Orthorhombic YTaN2O from first principles

YTaN2O was derived from LaTaN2O (Fmm2) by replacing La by Y.

Our DFT code relaxed the cell in HSE06, with our DFT code's soft PAW datasets, plane waves to 420 eV, Gaussian smearing of 0.02 eV. A copy was also relaxed with r2SCAN (our DFT code) and the machine-learned potential MACE-MPA-0.

Computing times, on virtual CPUs of a shared AMD EPYC server
Method | k-points | One run
HSE06 (our DFT code) | 6×6×6 | 77 s on 4 CPUs
r2SCAN (our DFT code) | 6×6×6 | 45 s on 1 CPU
SCAN (VASP) | 6×6×6 | not given
TASK (VASP) | 6×6×6 | not given
B3PW91 (VASP) | 3×3×3 | not given
MACE-MPA-0 | n/a | under 1 s on 1 CPU
One run is the wall time to compute the 10-atom cell from scratch, at fixed geometry with those k-points, plus any analysis of its bands, orbitals and charges, which differs between methods.

A machine-learned potential finds that this structure, once disturbed, distorts and gains at least 44 meV per atom.

Property | HSE06 | r2SCAN | MACE-MPA-0
Band gap (eV) | 2.46 | 1.72 | n/a
Formation energy (eV/atom) | −1.989 | −2.141 | −1.937
Volume per atom (Å³) | 12.29 | 12.36 | 12.77
Harmonic-mean electron mass (m_e) | n/a | 0.473 | n/a

In HSE06 the gap is indirect. LDA in the program VASP disagrees on the band gap, giving 1.09 eV.

At 0 K, PBEsol in our DFT code finds it unstable, with imaginary vibration at the zone centre (down to 144i cm⁻¹).

The crystal is orthorhombic (Fmm2). Its primitive cell in JSON:
{"lattice_angstrom": [[0.0, 4.024, 3.9631], [3.8535, 0.0, 3.9631], [3.8535, 4.024, 0.0]], "species": ["N", "N", "N", "N", "O", "O", "Y", "Y", "Ta", "Ta"], "fractional": [[0.2789, 0.2789, 0.2211], [0.7789, 0.7789, 0.7211], [0.8428, 0.1883, 0.1572], [0.1883, 0.8428, 0.8117], [0.34, 0.34, 0.66], [0.6801, 0.6801, 0.3199], [0.2378, 0.7475, 0.2525], [0.7475, 0.2378, 0.7622], [0.9999, 0.4917, 0.0001], [0.4917, 0.9999, 0.5083]]}